Monoclinic Ga3AlSeTe2S3 from first principles

Ga3AlSeTe2S3 was built from Ga3AlSeTe5 (Cm; itself made from Ga2Te3 by substitution) by replacing 60% of the Te by S in an ordered pattern.

We optimised the atoms and lattice with plane-wave r2SCAN in our DFT code, keeping the symmetry. We then ran the hybrid HSE06 (our DFT code) on the result. For comparison we relaxed it with PBEsol (our DFT code).

Computing times, on virtual CPUs of a shared Intel Xeon server
Method | k-points | One run
r2SCAN (our DFT code) | 8×8×8 | 4.3 min on 8 CPUs
r2SCAN (VASP) | 8×8×8 | not given
PBEsol (our DFT code) | 8×8×8 | 3 min on 4 CPUs
HSE06 (our DFT code) | 5×5×5 | 4.8 min on 6 CPUs
HISS (our DFT code) | 5×5×5 | 3.8 min on 6 CPUs
One run is the wall time to compute the 10-atom cell from scratch, at fixed geometry with those k-points, plus any analysis of its bands, orbitals and charges, which differs between methods.

Spin-orbit coupling is left out of the properties listed below, though the crystal holds Te. The formation energy's elemental references include the S8 molecule. The density of states is a broadened average over interpolated bands, and can be 20% or more from the value at the Fermi level itself.

The crystal is monoclinic (Cm). Its primitive cell in POSCAR format:
Ga3AlSeTe2S3
1.0
0 -3.8538 0
-6.652 1.9269 -0.0681
-1.647 1.9269 -10.2023
Al Ga Se S Te
1 3 1 3 2
Direct
0.3313 0.5007 0.162
0.3438 0.0204 0.6671
0.6552 0.4663 0.8441
0.6782 0.0199 0.3365
0.4927 0.1083 0.8771
0.8167 0.593 0.0405
0.8377 0.1367 0.5388
0.1849 0.152 0.2177
0.1537 0.6178 0.6896
0.5057 0.6348 0.3766

Property | Method and value
Band gap (eV) | r2SCAN gives 0.16, HSE06 gives 0.60, PBEsol gives 0.00
Formation energy (eV/atom) | r2SCAN gives −0.692, PBEsol gives −0.546
Volume per atom (Å³) | r2SCAN gives 26.11, PBEsol gives 25.22
Density of states within 0.4 eV of E_F (states/eV per atom) | PBEsol gives 0.08

The hybrid HISS in our DFT code disagrees on the band gap, giving 0.88 eV.

At 0 K, the machine-learned potential PET-OMat-S finds no imaginary vibration in a supercell of 80 atoms. Its r2SCAN energy of mixing from Ga3AlSeTe5 and Ga3AlSeS5 in the Cm structure is +47 meV/atom.